Relaxed structures: V3Pt

Biaxial strain was applied to V3Pt in the (001) plane. Positive strain is tensile. The atoms and the rest of the lattice relaxed, so that the only stress is the imposed one.

V3Pt (Pm-3n), -2% biaxial strain in the (001) plane, relaxed in r2SCAN (VASP):
{"group": "P4_2/mmc", "cell": {"a": 4.692, "c": 4.852}, "sites": [["Pt", "2c", 0, 0.5, 0], ["V", "2e", 0, 0, 0.25], ["V", "4k", 0.2474, 0.5, 0.5]]}

V3Pt (Pm-3n), -2% biaxial strain in the (001) plane, relaxed in PBEsol (VASP):
{"group": "P4_2/mmc", "cell": {"a": 4.659, "c": 4.821}, "sites": [["Pt", "2c", 0, 0.5, 0], ["V", "2e", 0, 0, 0.25], ["V", "4k", 0.2473, 0.5, 0.5]]}

V3Pt (Pm-3n), -1% biaxial strain in the (001) plane, relaxed in r2SCAN (VASP):
{"group": "P4_2/mmc", "cell": {"a": 4.74, "c": 4.819}, "sites": [["Pt", "2c", 0, 0.5, 0], ["V", "2e", 0, 0, 0.25], ["V", "4k", 0.2487, 0.5, 0.5]]}

V3Pt (Pm-3n), -1% biaxial strain in the (001) plane, relaxed in PBEsol (VASP):
{"group": "P4_2/mmc", "cell": {"a": 4.706, "c": 4.787}, "sites": [["Pt", "2c", 0, 0.5, 0], ["V", "2e", 0, 0, 0.25], ["V", "4k", 0.2487, 0.5, 0.5]]}

V3Pt (Pm-3n), +1% biaxial strain in the (001) plane, relaxed in r2SCAN (VASP):
{"group": "P4_2/mmc", "cell": {"a": 4.836, "c": 4.758}, "sites": [["Pt", "2c", 0, 0.5, 0], ["V", "2e", 0, 0, 0.25], ["V", "4k", 0.2513, 0.5, 0.5]]}

V3Pt (Pm-3n), +1% biaxial strain in the (001) plane, relaxed in PBEsol (VASP):
{"group": "P4_2/mmc", "cell": {"a": 4.802, "c": 4.723}, "sites": [["Pt", "2c", 0, 0.5, 0], ["V", "2e", 0, 0, 0.25], ["V", "4k", 0.2513, 0.5, 0.5]]}

V3Pt (Pm-3n), +2% biaxial strain in the (001) plane, relaxed in r2SCAN (VASP):
{"group": "P4_2/mmc", "cell": {"a": 4.884, "c": 4.73}, "sites": [["Pt", "2c", 0, 0.5, 0], ["V", "2e", 0, 0, 0.25], ["V", "4k", 0.2525, 0.5, 0.5]]}

V3Pt (Pm-3n), +2% biaxial strain in the (001) plane, relaxed in PBEsol (VASP):
{"group": "P4_2/mmc", "cell": {"a": 4.849, "c": 4.693}, "sites": [["Pt", "2c", 0, 0.5, 0], ["V", "2e", 0, 0, 0.25], ["V", "4k", 0.2526, 0.5, 0.5]]}

V3Pt (Pm-3n), +2% biaxial strain in the (001) plane, other dimensions held, relaxed in r2SCAN (VASP):
{"group": "P4_2/mmc", "cell": {"a": 4.884, "c": 4.788}, "sites": [["Pt", "2c", 0, 0.5, 0], ["V", "2e", 0, 0, 0.25], ["V", "4k", 0.2516, 0.5, 0.5]]}

V3Pt (Pm-3n), +2% biaxial strain in the (001) plane, other dimensions held, relaxed in PBEsol (VASP):
{"group": "P4_2/mmc", "cell": {"a": 4.849, "c": 4.754}, "sites": [["Pt", "2c", 0, 0.5, 0], ["V", "2e", 0, 0, 0.25], ["V", "4k", 0.2516, 0.5, 0.5]]}
